Relaxed structures: NaOH

Films of NaOH with (010) faces were cut to different thicknesses. Each has the bulk's composition, and bare surfaces. The in-plane lattice was held at the bulk's, and all atoms relaxed.

NaOH (P21/m), relaxed in r2SCAN:
{"group": "P2_1/m", "cell": {"a": 3.382, "b": 3.371, "c": 5.743, "beta": 106.36}, "sites": [["H", "2e", 0.0385, 0.75, 0.5894], ["Na", "2e", 0.3338, 0.75, 0.1785], ["O", "2e", 0.1421, 0.75, 0.7635]]}

The (010) surface of NaOH (P21/m), 5.1 Å film, relaxed in r2SCAN:
9
Lattice="5.7076 0.0467 0 -0.9413 3.2457 0 0 0 16.3771" pbc="T T F"
H 3.005 3.222 5.91
O 4.052 0.653 6.583
Na 0.541 1.085 6.697
Na 3.692 2.21 8.189
O 0.414 2.797 8.189
H 1.311 3.16 8.189
Na 0.541 1.085 9.68
O 4.052 0.653 9.794
H 3.005 3.222 10.467

The (010) surface of NaOH (P21/m), 8.4 Å film, relaxed in r2SCAN:
15
Lattice="5.7076 0.0467 0 -0.9413 3.2457 0 0 0 19.7541" pbc="T T F"
H 2.993 3.157 5.957
O 4.028 0.574 6.646
Na 0.518 1.078 6.751
H 1.393 3.159 7.839
O 0.531 2.834 8.15
Na 3.857 2.206 8.218
H 3.323 0.242 9.877
O 4.229 0.57 9.877
Na 0.717 1.14 9.877
Na 3.857 2.206 11.536
O 0.531 2.834 11.604
H 1.393 3.159 11.915
Na 0.518 1.078 13.003
O 4.028 0.574 13.108
H 2.993 3.157 13.797

The (010) surface of NaOH (P21/m), 11.8 Å film, relaxed in r2SCAN:
21
Lattice="5.7076 0.0467 0 -0.9413 3.2457 0 0 0 23.1312" pbc="T T F"
H 3.002 3.135 5.981
O 4.035 0.555 6.666
Na 0.523 1.066 6.757
H 1.408 3.149 7.808
O 0.552 2.827 8.142
Na 3.878 2.192 8.239
H 3.313 0.222 9.745
O 4.207 0.546 9.899
Na 0.71 1.125 9.893
Na 4.013 2.239 11.566
O 0.519 2.818 11.566
H 1.423 3.15 11.566
O 4.207 0.546 13.232
Na 0.71 1.125 13.238
H 3.313 0.222 13.386
Na 3.878 2.192 14.892
O 0.552 2.827 14.989
H 1.408 3.149 15.323
Na 0.523 1.066 16.374
O 4.035 0.555 16.465
H 3.002 3.135 17.15

The (010) surface of NaOH (P21/m), 11.8 Å film, relaxed in PBEsol:
21
Lattice="5.6499 0.0025 0 -0.9571 3.2655 0 0 0 23.1312" pbc="T T F"
H 2.928 3.11 5.965
O 3.953 0.492 6.685
Na 0.503 1.076 6.804
H 1.442 3.179 7.722
O 0.596 2.871 8.141
Na 3.785 2.151 8.263
H 3.235 0.182 9.681
O 4.134 0.497 9.9
Na 0.715 1.141 9.904
Na 3.926 2.202 11.566
O 0.497 2.84 11.566
H 1.417 3.165 11.566
O 4.134 0.497 13.231
Na 0.715 1.141 13.227
H 3.235 0.182 13.45
Na 3.785 2.151 14.868
O 0.596 2.871 14.99
H 1.442 3.179 15.409
Na 0.503 1.076 16.327
O 3.953 0.492 16.446
H 2.928 3.11 17.166

The (010) surface of NaOH (P21/m), 15.2 Å film, relaxed in r2SCAN:
27
Lattice="5.7076 0.0467 0 -0.9413 3.2457 0 0 0 26.5083" pbc="T T F"
H 3.007 3.118 5.998
O 4.035 0.548 6.676
Na 0.524 1.059 6.759
H 1.41 3.142 7.803
O 0.556 2.82 8.141
Na 3.885 2.185 8.251
H 3.314 0.213 9.717
O 4.2 0.536 9.911
Na 0.707 1.116 9.897
H 1.431 3.148 11.484
Na 4.029 2.235 11.585
O 0.532 2.81 11.554
H 3.318 0.201 13.254
O 4.216 0.546 13.254
Na 0.715 1.117 13.254
Na 4.029 2.235 14.923
O 0.532 2.81 14.955
H 1.431 3.148 15.025
O 4.2 0.536 16.597
Na 0.707 1.116 16.611
H 3.314 0.213 16.791
Na 3.885 2.185 18.257
O 0.556 2.82 18.367
H 1.41 3.142 18.705
Na 0.524 1.059 19.749
O 4.035 0.548 19.832
H 3.007 3.118 20.51

The (010) surface of NaOH (P21/m), 15.2 Å film, relaxed in PBEsol:
27
Lattice="5.6499 0.0025 0 -0.9571 3.2655 0 0 0 26.5083" pbc="T T F"
H 2.938 3.095 5.981
O 3.958 0.483 6.696
Na 0.506 1.069 6.81
H 1.447 3.173 7.718
O 0.603 2.866 8.143
Na 3.791 2.143 8.279
H 3.228 0.171 9.633
O 4.113 0.48 9.914
Na 0.707 1.13 9.917
H 1.433 3.163 11.423
Na 3.947 2.198 11.595
O 0.522 2.838 11.554
H 3.239 0.165 13.254
O 4.155 0.498 13.254
Na 0.72 1.132 13.254
Na 3.947 2.198 14.914
O 0.522 2.838 14.954
H 1.433 3.163 15.085
O 4.113 0.48 16.594
Na 0.707 1.13 16.592
H 3.228 0.171 16.875
Na 3.791 2.143 18.229
O 0.603 2.866 18.365
H 1.447 3.173 18.79
Na 0.506 1.069 19.698
O 3.958 0.483 19.812
H 2.938 3.095 20.527
